Magnetic moments of Ba3FeGe5O14 (P1)

The starting structure is Materials Project mp-1214741.

VASP relaxed the atoms and the lattice in PBE+U, with PBE PAW potentials (O, Fe_pv, Ge_d, Ba_sv_GW), a 520 eV cutoff, Gaussian smearing of 0.05 eV, U = 5.3 eV on Fe d and 3×3×4 k-points along the computed cell's own vectors. r2SCAN was run once at that geometry, with no U, from the same starting spins. The spins are collinear and spin–orbit coupling is left out, so no moment has an orbital part. An atom's moment is the part within a sphere round it, so the atoms' moments needn't add up to the cell's. In a test, such moments on V to Ni lay typically 0.2 to 0.4 μB from measured ordered moments.

Computing times, on virtual CPUs of a shared server
Method | k-points | Work | Runs | Total CPU time
PBE+U (VASP) | 3×3×4 | 1 cell of 23 atoms, relaxed | 10 | 11 h
r2SCAN (VASP) | 3×3×4 | 1 cell of 23 atoms, fixed geometry | 1 | 2.3 h
A total includes any relaxation, mostly from another method's geometry, and further runs for band edges, spin states, other properties or references, whose cells and meshes can differ.

The relaxed crystal lies within 0.1 Å of the higher symmetry P321. In a test of crystals so near a higher symmetry, about one in twenty had stopped over 1 meV per atom short of its minimum. The PBE+U formation energy is against the pure elements, each relaxed by the same method but with no U on Fe. It includes the fitted corrections of Wang et al. (2021) that the Materials Project uses: −0.687 eV for each O and −2.256 eV for each Fe. In a test on known compounds, such values lay typically 0.05 eV per atom from measured enthalpies, and over 0.18 in one case of ten. It doesn't show whether the crystal is stable against other compounds.

The crystal is triclinic (P1). Its 23-atom cell in JSON:
{"lattice_angstrom": [[8.6079, -0.0149, -0.0168], [-4.3169, 7.4549, 0.0102], [-0.0105, 0.0013, 5.4153]], "species": ["O", "O", "O", "O", "O", "O", "O", "O", "O", "O", "O", "O", "O", "O", "Fe", "Ge", "Ge", "Ge", "Ge", "Ge", "Ba", "Ba", "Ba"], "fractional": [[0.8414, 0.3092, 0.653], [0.4664, 0.1585, 0.6513], [0.6914, 0.5329, 0.6519], [0.2266, 0.1138, 0.249], [0.8886, 0.7719, 0.2523], [0.8802, 0.1086, 0.2566], [0.6663, 0.3332, 0.1866], [0.1094, 0.8804, 0.7413], [0.7724, 0.8878, 0.7482], [0.1153, 0.2264, 0.746], [0.3331, 0.666, 0.8113], [0.3093, 0.841, 0.3449], [0.5331, 0.6912, 0.3469], [0.1583, 0.4664, 0.3456], [0.9989, 0.9982, 0.9989], [0.3336, 0.6663, 0.4934], [0.6665, 0.3336, 0.5045], [0.2492, 0.9986, 0.4972], [0.7518, 0.7515, 0.4996], [0.9989, 0.2495, 0.4998], [0.9996, 0.5894, 0.9986], [0.5886, 0.9996, 0.9993], [0.4114, 0.4114, 0.9988]]}

Spin moments in μB, in the same order of atoms:
PBE+U: 0.00 0.00 0.00 0.02 0.02 0.02 0.00 0.02 0.02 0.02 0.00 0.00 0.00 0.00 3.75 0.00 0.00 0.01 0.01 0.01 0.00 0.00 0.00
r2SCAN: 0.00 0.00 0.00 0.04 0.03 0.03 0.00 0.03 0.04 0.03 0.00 0.00 0.00 0.00 3.66 0.00 0.00 0.01 0.01 0.01 0.00 0.00 0.00

Net spin moment of the 23-atom cell: PBE+U gives 4.00 μB, r2SCAN gives 4.01 μB
Formation energy: PBE+U gives −2.477 eV/atom
Volume: PBE+U gives 15.09 Å³ per atom

In PBE+U the state given has parallel spins, and a gap at the computed k-points. Its spins started with sizes of 5 μB on Fe. The crystal was relaxed from a start with parallel spins. No other order was tried, so the true one is left open. While the symmetry was kept, the lowest of these states had partly filled d levels and no gap. So it was relaxed again with no symmetry, which lets the d orbitals fill otherwise. That lowered it by 47 meV per atom, and gave the structure and values here. The orders weren't compared again. Any distortions of under 0.02 Å were then averaged out. The crystal started in the space group P321 and ended in P1. That change may belong to this one state at 0 K, and need not be seen in a sample.